Computed properties of Zr2TiSn2Se10 (P3m1)

The starting structure is that of SnSe2 (P-3m1), with 1/5 of the Sn replaced by Ti and 2/5 of the Sn replaced by Zr in one ordered arrangement.

Method
VASP relaxed the cell in HSE06+D3, with PBE PAW potentials (Ti_sv, Se, Zr_sv, Sn_d), a 450 eV cutoff, Gaussian smearing of 0.02 eV, 25% exact exchange screened at 0.2 1/Å, and energies, forces and stresses corrected to twice the k-points along each axis by r2SCAN's change. A copy was also relaxed with r2SCAN+D3(BJ) (VASP).

Computing times, on virtual CPUs of a shared Intel Xeon server
Method | k-points | One run
HSE06+D3 (VASP) | 3×3×1 | 28 min on 16 CPUs
r2SCAN+D3(BJ) (VASP) | 8×8×1 | 6 min on 2 CPUs
MVS (VASP) | 8×8×1 | 9.6 min on 2 CPUs
revTPSS (VASP) | 8×8×1 | 56 min on 1 CPU
One run is the wall time to compute the 15-atom cell from scratch, at fixed geometry with those k-points, plus any analysis of its bands, orbitals and charges, which differs between methods. Semilocal runs correct the energies, forces and stresses of HSE06+D3 (VASP) for a coarse k-mesh, and a single run's time leaves them out.

The HSE06+D3 k-mesh misses a band edge, which was reached by a step of 0.18 eV along the r2SCAN+D3(BJ) bands. HSE06+D3 (VASP): In tests on layered crystals, this functional mostly had a layer's own lattice within 1%, but put the layers 2 to 3% too far apart. The HSE06+D3 k-mesh is coarse, which can put its gap about 0.1 eV off.

Structure
The crystal is trigonal (P3m1). Its primitive cell in extended XYZ format, in Å:
15
Lattice="3.2477 0 -1.8751 -3.2477 0 -1.8751 0 31.4644 0" pbc="T T T"
Ti 0 6.333 0
Se 1.083 4.91 -1.875
Se -1.083 1.711 -1.875
Se 1.083 10.917 -1.875
Se -1.083 7.755 -1.875
Se 1.083 17.236 -1.875
Se -1.083 14.067 -1.875
Se 1.083 23.583 -1.875
Se -1.083 20.386 -1.875
Se 1.083 30.01 -1.875
Se -1.083 26.748 -1.875
Zr 0 12.492 0
Zr 0 18.81 0
Sn 0 0.129 0
Sn 0 25.165 0

Stability
At 0 K, the machine-learned potential PET-MAD-S 1.6+D3(BJ) finds it unstable, with imaginary vibration in a supercell of 60 atoms (down to 80i cm⁻¹).

Properties
Property | Method and value
Band gap (eV) | HSE06+D3 gives 0.85, r2SCAN+D3(BJ) gives 0.36
Formation energy (eV/atom) | r2SCAN+D3(BJ) gives −1.053
Volume per atom (Å³) | HSE06+D3 gives 25.55, r2SCAN+D3(BJ) gives 25.14

Rev-vdW-DF2 in the program Quantum ESPRESSO disagrees on the band gap, giving 0.04 eV. Local-orbital LDA in the program SIESTA disagrees on the band gap, giving 0.10 eV. G0W0@r2SCAN in the program VASP has no result, as it failed a test of convergence.